Relaxed structures: AgHF2

Biaxial strain was applied to AgHF2 in the (0001) plane. Positive strain is tensile. Indices refer to the conventional cell of the ordered crystal (P63/mmc). The atoms and the rest of the lattice relaxed, so that the only stress is the imposed one.

AgHF2 (P63/mmc), relaxed in PBEsol (VASP):
{"group": "P6_3/mmc", "cell": {"a": 3.694, "c": 9.351}, "sites": [["Ag", "2a", 0, 0, 0], ["F", "4f", "1/3", "2/3", 0.1275], ["H", "2c", "1/3", "2/3", 0.25]]}

AgHF2 (P63/mmc), relaxed in MS1 (VASP):
{"group": "P6_3/mmc", "cell": {"a": 3.792, "c": 9.346}, "sites": [["Ag", "2a", 0, 0, 0], ["F", "4f", "1/3", "2/3", 0.1277], ["H", "2c", "1/3", "2/3", 0.25]]}

AgHF2 (P63/mmc), relaxed in HISS (our DFT code):
{"group": "P6_3/mmc", "cell": {"a": 3.783, "c": 9.324}, "sites": [["Ag", "2a", 0, 0, 0], ["F", "4f", "1/3", "2/3", 0.1291], ["H", "2c", "1/3", "2/3", 0.25]]}

AgHF2 (P63/mmc), +0.8% biaxial strain in the (0001) plane, relaxed in HSE06 (our DFT code):
{"group": "P6_3/mmc", "cell": {"a": 3.847, "c": 9.233}, "sites": [["Ag", "2a", 0, 0, 0], ["F", "4f", "1/3", "2/3", 0.1275], ["H", "2c", "1/3", "2/3", 0.25]]}

AgHF2 (P63/mmc), +0.8% biaxial strain in the (0001) plane, relaxed in PBEsol (VASP):
{"group": "P6_3/mmc", "cell": {"a": 3.724, "c": 9.245}, "sites": [["Ag", "2a", 0, 0, 0], ["F", "4f", "1/3", "2/3", 0.1261], ["H", "2c", "1/3", "2/3", 0.25]]}

AgHF2 (P63/mmc), +0.8% biaxial strain in the (0001) plane, relaxed in r2SCAN (our DFT code):
{"group": "P6_3/mmc", "cell": {"a": 3.741, "c": 9.265}, "sites": [["Ag", "2a", 0, 0, 0], ["F", "4f", "1/3", "2/3", 0.1275], ["H", "2c", "1/3", "2/3", 0.25]]}

AgHF2 (P63/mmc), +0.8% biaxial strain in the (0001) plane, relaxed in MS1 (VASP):
{"group": "P6_3/mmc", "cell": {"a": 3.823, "c": 9.244}, "sites": [["Ag", "2a", 0, 0, 0], ["F", "4f", "1/3", "2/3", 0.1264], ["H", "2c", "1/3", "2/3", 0.25]]}

AgHF2 (P63/mmc), +0.8% biaxial strain in the (0001) plane, relaxed in HISS (our DFT code):
{"group": "P6_3/mmc", "cell": {"a": 3.814, "c": 9.239}, "sites": [["Ag", "2a", 0, 0, 0], ["F", "4f", "1/3", "2/3", 0.128], ["H", "2c", "1/3", "2/3", 0.25]]}

AgHF2 (P63/mmc), +1.6% biaxial strain in the (0001) plane, relaxed in HSE06 (our DFT code):
{"group": "P6_3/mmc", "cell": {"a": 3.878, "c": 9.148}, "sites": [["Ag", "2a", 0, 0, 0], ["F", "4f", "1/3", "2/3", 0.1263], ["H", "2c", "1/3", "2/3", 0.25]]}

AgHF2 (P63/mmc), +1.6% biaxial strain in the (0001) plane, relaxed in PBEsol (VASP):
{"group": "P6_3/mmc", "cell": {"a": 3.754, "c": 9.142}, "sites": [["Ag", "2a", 0, 0, 0], ["F", "4f", "1/3", "2/3", 0.1247], ["H", "2c", "1/3", "2/3", 0.25]]}

AgHF2 (P63/mmc), +1.6% biaxial strain in the (0001) plane, relaxed in r2SCAN (our DFT code):
{"group": "P6_3/mmc", "cell": {"a": 3.771, "c": 9.158}, "sites": [["Ag", "2a", 0, 0, 0], ["F", "4f", "1/3", "2/3", 0.126], ["H", "2c", "1/3", "2/3", 0.25]]}

AgHF2 (P63/mmc), +1.6% biaxial strain in the (0001) plane, relaxed in MS1 (VASP):
{"group": "P6_3/mmc", "cell": {"a": 3.853, "c": 9.145}, "sites": [["Ag", "2a", 0, 0, 0], ["F", "4f", "1/3", "2/3", 0.125], ["H", "2c", "1/3", "2/3", 0.25]]}

AgHF2 (P63/mmc), +1.6% biaxial strain in the (0001) plane, relaxed in HISS (our DFT code):
{"group": "P6_3/mmc", "cell": {"a": 3.844, "c": 9.154}, "sites": [["Ag", "2a", 0, 0, 0], ["F", "4f", "1/3", "2/3", 0.1268], ["H", "2c", "1/3", "2/3", 0.25]]}

AgHF2 (P63/mmc), +2.4% biaxial strain in the (0001) plane, relaxed in HSE06 (our DFT code):
{"group": "P6_3/mmc", "cell": {"a": 3.908, "c": 9.063}, "sites": [["Ag", "2a", 0, 0, 0], ["F", "4f", "1/3", "2/3", 0.1252], ["H", "2c", "1/3", "2/3", 0.25]]}

AgHF2 (P63/mmc), +2.4% biaxial strain in the (0001) plane, relaxed in PBEsol (VASP):
{"group": "P6_3/mmc", "cell": {"a": 3.783, "c": 9.037}, "sites": [["Ag", "2a", 0, 0, 0], ["F", "4f", "1/3", "2/3", 0.1233], ["H", "2c", "1/3", "2/3", 0.25]]}

AgHF2 (P63/mmc), +2.4% biaxial strain in the (0001) plane, relaxed in r2SCAN (our DFT code):
{"group": "P6_3/mmc", "cell": {"a": 3.801, "c": 9.05}, "sites": [["Ag", "2a", 0, 0, 0], ["F", "4f", "1/3", "2/3", 0.1246], ["H", "2c", "1/3", "2/3", 0.25]]}

AgHF2 (P63/mmc), +2.4% biaxial strain in the (0001) plane, relaxed in MS1 (VASP):
{"group": "P6_3/mmc", "cell": {"a": 3.883, "c": 9.047}, "sites": [["Ag", "2a", 0, 0, 0], ["F", "4f", "1/3", "2/3", 0.1237], ["H", "2c", "1/3", "2/3", 0.25]]}

AgHF2 (P63/mmc), +2.4% biaxial strain in the (0001) plane, relaxed in HISS (our DFT code):
{"group": "P6_3/mmc", "cell": {"a": 3.874, "c": 9.07}, "sites": [["Ag", "2a", 0, 0, 0], ["F", "4f", "1/3", "2/3", 0.1257], ["H", "2c", "1/3", "2/3", 0.25]]}

AgHF2 (P63/mmc), +2.4% biaxial strain in the (0001) plane, other dimensions held, relaxed in HSE06 (our DFT code):
{"group": "P6_3/mmc", "cell": {"a": 3.908, "c": 9.319}, "sites": [["Ag", "2a", 0, 0, 0], ["F", "4f", "1/3", "2/3", 0.1282], ["H", "2c", "1/3", "2/3", 0.25]]}

AgHF2 (P63/mmc), +2.4% biaxial strain in the (0001) plane, other dimensions held, relaxed in PBEsol (VASP):
{"group": "P6_3/mmc", "cell": {"a": 3.783, "c": 9.349}, "sites": [["Ag", "2a", 0, 0, 0], ["F", "4f", "1/3", "2/3", 0.1269], ["H", "2c", "1/3", "2/3", 0.25]]}

AgHF2 (P63/mmc), +2.4% biaxial strain in the (0001) plane, other dimensions held, relaxed in r2SCAN (our DFT code):
{"group": "P6_3/mmc", "cell": {"a": 3.801, "c": 9.371}, "sites": [["Ag", "2a", 0, 0, 0], ["F", "4f", "1/3", "2/3", 0.1283], ["H", "2c", "1/3", "2/3", 0.25]]}

AgHF2 (P63/mmc), +2.4% biaxial strain in the (0001) plane, other dimensions held, relaxed in MS1 (VASP):
{"group": "P6_3/mmc", "cell": {"a": 3.883, "c": 9.344}, "sites": [["Ag", "2a", 0, 0, 0], ["F", "4f", "1/3", "2/3", 0.1271], ["H", "2c", "1/3", "2/3", 0.25]]}

AgHF2 (P63/mmc), +2.4% biaxial strain in the (0001) plane, other dimensions held, relaxed in HISS (our DFT code):
{"group": "P6_3/mmc", "cell": {"a": 3.874, "c": 9.324}, "sites": [["Ag", "2a", 0, 0, 0], ["F", "4f", "1/3", "2/3", 0.1287], ["H", "2c", "1/3", "2/3", 0.25]]}
